Trigonal Zn2Ga2Sn from first principles

This crystal was modelled from Au2Ga2Sn (P-3m1) by replacing Au by Zn.

Method
Structure relaxed by r2SCAN in a DFT program. Relaxed separately: the hybrid HSE06.

Computing times, on virtual CPUs of a shared AMD EPYC server
Method | k-points | One run
r2SCAN | 10×10×5 | 37 s on 1 CPU
r2SCAN+rVV10 | 10×10×5 | 52 s on 2 CPUs
HSE06 | 8×8×4 | 66 s on 2 CPUs
One run is the wall time to compute the 5-atom cell from scratch, at fixed geometry with those k-points, plus any analysis of its bands, orbitals and charges, which differs between methods.

A machine-learned potential finds that this structure, once disturbed, distorts and gains at least 10 meV per atom. The plasma energy is the unscreened one, from the bands' slopes on the Fermi surface, which was sampled on a fine grid of its own, and not on the k-mesh. It is not the plasmon's energy, which is shifted by transitions between bands. Among metals that have been measured, Drude fits to optical data mostly come within 10% of such values for simple and noble metals. They are up to about 40% lower for transition metals and their compounds, and lower still for strongly correlated ones. The mean over directions is a root mean square. The product ρλ of resistivity and mean free path follows from the Fermi surface alone, which was sampled on a fine grid of its own, and not on the k-mesh. It assumes one mean free path λ for all electrons, and gives neither ρ nor λ by itself. The smaller it is, the less resistivity a thin film's or wire's surfaces add. As a guide to real films it is rough: among metals that have been measured, fits to resistivity against thickness match it for some, and are larger for most, at times tenfold. The mean over directions is a harmonic one, and can be far from the value in any one direction: here the values in the basal plane and along c differ by a factor of up to 1.5. HSE06 tends to make a metal's bands too wide and its moments too large, so a GGA is often nearer to measurement.

Structure
The crystal is trigonal (P-3m1). Its primitive cell in JSON:
{"lattice_angstrom": [[4.1146, 0.0, 0.0], [-2.0573, 3.5634, 0.0], [0.0, 0.0, 6.7469]], "species": ["Ga", "Ga", "Sn", "Zn", "Zn"], "fractional": [[0.3333, 0.6667, 0.6097], [0.6667, 0.3333, 0.3903], [0.0, 0.0, 0.0], [0.3333, 0.6667, 0.2258], [0.6667, 0.3333, 0.7742]]}

Properties
Property | Method and value
Formation energy (eV/atom) | r2SCAN gives 0.137, HSE06 gives 0.122
Volume per atom (Å³) | r2SCAN gives 19.78, HSE06 gives 20.49
Drude plasma energy (mean over directions), in eV | r2SCAN gives 9.69
Resistivity times mean free path, ρλ (mean over directions), in 10⁻¹⁶ Ω m² | r2SCAN gives 7.30

It has no band gap in r2SCAN. It has none in HSE06 either.

Stability
At 0 K, the machine-learned potential PET-OMat-S finds almost no stiffness against one strain. In r2SCAN it is unstable against its elements.